Relaxed structures: TiWAl6

In TiWAl6, every Ti atom was replaced by Nb or Ta. Each began in the structure of TiWAl6, and the atoms and the lattice relaxed within its symmetry.

TiWAl6 (P4/mmm), relaxed in LDA (VASP):
{"group": "P4/mmm", "cell": {"a": 3.763, "c": 8.346}, "sites": [["Al", "1b", 0, 0, 0.5], ["Al", "1c", 0.5, 0.5, 0], ["Al", "4i", 0, 0.5, 0.2514], ["Ti", "1d", 0.5, 0.5, 0.5], ["W", "1a", 0, 0, 0]]}

TiWAl6 (P4/mmm), relaxed in r2SCAN+SOC (our DFT code):
{"group": "P4/mmm", "cell": {"a": 3.798, "c": 8.391}, "sites": [["Al", "1b", 0, 0, 0.5], ["Al", "1c", 0.5, 0.5, 0], ["Al", "4i", 0, 0.5, 0.2507], ["Ti", "1d", 0.5, 0.5, 0.5], ["W", "1a", 0, 0, 0]]}

NbWAl6 (P4/mmm), relaxed in r2SCAN (our DFT code):
{"group": "P4/mmm", "cell": {"a": 3.82, "c": 8.395}, "sites": [["Al", "1b", 0, 0, 0.5], ["Al", "1c", 0.5, 0.5, 0], ["Al", "4i", 0, 0.5, 0.2456], ["Nb", "1d", 0.5, 0.5, 0.5], ["W", "1a", 0, 0, 0]]}

NbWAl6 (P4/mmm), relaxed in LDA (VASP):
{"group": "P4/mmm", "cell": {"a": 3.789, "c": 8.346}, "sites": [["Al", "1b", 0, 0, 0.5], ["Al", "1c", 0.5, 0.5, 0], ["Al", "4i", 0, 0.5, 0.2457], ["Nb", "1d", 0.5, 0.5, 0.5], ["W", "1a", 0, 0, 0]]}

NbWAl6 (P4/mmm), relaxed in r2SCAN+SOC (our DFT code):
{"group": "P4/mmm", "cell": {"a": 3.82, "c": 8.395}, "sites": [["Al", "1b", 0, 0, 0.5], ["Al", "1c", 0.5, 0.5, 0], ["Al", "4i", 0, 0.5, 0.2455], ["Nb", "1d", 0.5, 0.5, 0.5], ["W", "1a", 0, 0, 0]]}

TaWAl6 (P4/mmm), relaxed in r2SCAN (our DFT code):
{"group": "P4/mmm", "cell": {"a": 3.823, "c": 8.358}, "sites": [["Al", "1b", 0, 0, 0.5], ["Al", "1c", 0.5, 0.5, 0], ["Al", "4i", 0, 0.5, 0.2466], ["Ta", "1d", 0.5, 0.5, 0.5], ["W", "1a", 0, 0, 0]]}

TaWAl6 (P4/mmm), relaxed in LDA (VASP):
{"group": "P4/mmm", "cell": {"a": 3.794, "c": 8.312}, "sites": [["Al", "1b", 0, 0, 0.5], ["Al", "1c", 0.5, 0.5, 0], ["Al", "4i", 0, 0.5, 0.2464], ["Ta", "1d", 0.5, 0.5, 0.5], ["W", "1a", 0, 0, 0]]}

TaWAl6 (P4/mmm), relaxed in r2SCAN+SOC (our DFT code):
{"group": "P4/mmm", "cell": {"a": 3.822, "c": 8.354}, "sites": [["Al", "1b", 0, 0, 0.5], ["Al", "1c", 0.5, 0.5, 0], ["Al", "4i", 0, 0.5, 0.2465], ["Ta", "1d", 0.5, 0.5, 0.5], ["W", "1a", 0, 0, 0]]}
